Orthorhombic Pt3Cd3ZnSn from first principles

The starting structure is that of Ag3Sn (Pmmn), with half of the Sn replaced by Zn and Ag replaced by equal parts of Pt and Cd in one ordered arrangement.

VASP relaxed the cell in LDA, with PBE PAW potentials (Zn, Cd, Sn_d, Pt), a 520 eV cutoff, Gaussian smearing of 0.1 eV. A copy was also relaxed with the machine-learned potential PET-OMat-S.

Computing times, on virtual CPUs of a shared server
Method | k-points | One run
LDA (VASP) | 8×6×7 | 3.8 min on 2 CPUs
PET-OMat-S | n/a | under 1 s on 1 CPU
One run is the wall time to compute the 8-atom cell from scratch, at fixed geometry with those k-points, plus any analysis of its bands, orbitals and charges, which differs between methods.

A machine-learned potential finds that this structure, once disturbed, distorts and gains at least 98 meV per atom. The density of states is a broadened average over interpolated bands, and can be 20% or more from the value at the Fermi level itself.

The crystal is orthorhombic (Pmm2). Its primitive cell in POSCAR format:
Pt3Cd3ZnSn
1.0
4.355 0 0
0 5.8981 0
0 0 5.2499
Zn Cd Sn Pt
1 3 1 3
Direct
0 0 0.3212
0.5 0 0.6558
0.5 0.2436 0.1671
0.5 0.7564 0.1671
0.5 0.5 0.6683
0 0.5 0.3437
0 0.2529 0.8383
0 0.7471 0.8383

Method | Formation energy (eV/atom) | Volume per atom (Å³) | Bulk modulus (GPa) | Density of states at E_F (states/eV per atom)
LDA | −0.182 | 16.86 | n/a | 0.35
PET-OMat-S | −0.174 | 18.30 | 76 | n/a

It has no band gap in LDA.

At 0 K, PET-OMat-S finds it unstable, with imaginary vibration in a supercell of 64 atoms (down to 44i cm⁻¹).